Crystal record: La2Sc4Sb2S (Cm)

La2Sc4Sb2S was built from Sc6As2S (C2/m) by replacing 33.3% of the Sc by La in an ordered pattern, then replacing As by Sb.

Method
r2SCAN: meta-GGA DFT (our DFT code), gave the structure
HSE06: hybrid DFT (our DFT code), at the r2SCAN geometry
PBEsol: plane-wave DFT (our DFT code), relaxed for itself
MACE-MPA-0: machine-learned potential, relaxed for itself

Computing times, on virtual CPUs of a shared AMD EPYC server
Method | k-points | One run
r2SCAN (our DFT code) | 9×9×4 | 2.9 min on 2 CPUs
r2SCAN (VASP) | 9×9×4 | not given
PBEsol (our DFT code) | 9×9×4 | 2.2 min on 2 CPUs
r2SCAN+D3(BJ) (our DFT code) | 9×9×4 | 2.2 min on 1 CPU
HSE06 (our DFT code) | 9×9×4 | 1.8 min on 12 CPUs
HSE12s (our DFT code) | 9×9×4 | 1.9 min on 12 CPUs
MACE-MPA-0 | n/a | under 1 s on 1 CPU
One run is the wall time to compute the 9-atom cell from scratch, at fixed geometry with those k-points, plus any analysis of its bands, orbitals and charges, which differs between methods.

The formation energy's elemental references include the S8 molecule. HSE06 tends to make a metal's bands too wide and its moments too large, so a GGA is often nearer to measurement. The density of states is a broadened average over interpolated bands, and can be 20% or more from the value at the Fermi level itself.

Structure
The crystal is monoclinic (Cm). Its primitive cell in POSCAR format:
La2Sc4Sb2S
1.0
-5.3289 -3.7791 0.0167
-6.5321 0.1006 0.0167
0.322 0.0999 -9.4312
S Sc La Sb
1 4 2 2
Direct
0.0278 0.0278 0.9912
0.0674 0.0674 0.2627
0.9261 0.9261 0.7435
0.6496 0.6496 0.9403
0.3421 0.3421 0.4497
0.3785 0.3785 0.0642
0.6155 0.6155 0.549
0.2543 0.2543 0.7506
0.7387 0.7387 0.2488

Properties
Method | Formation energy (eV/atom) | Volume per atom (Å³) | Bulk modulus (GPa) | Density of states at E_F (states/eV per atom)
r2SCAN | −1.005 | 26.43 | n/a | 0.90
HSE06 | n/a | n/a | n/a | 0.65
PBEsol | −0.918 | 25.20 | n/a | 1.00
MACE-MPA-0 | −0.868 | 26.39 | 48 | n/a

It has no band gap in r2SCAN, and the states at the Fermi level are mainly Sc d and La d. It has none in HSE06 or HSE12s either.

Stability
At 0 K, MACE-MPA-0 finds no imaginary vibration in a supercell of 36 atoms.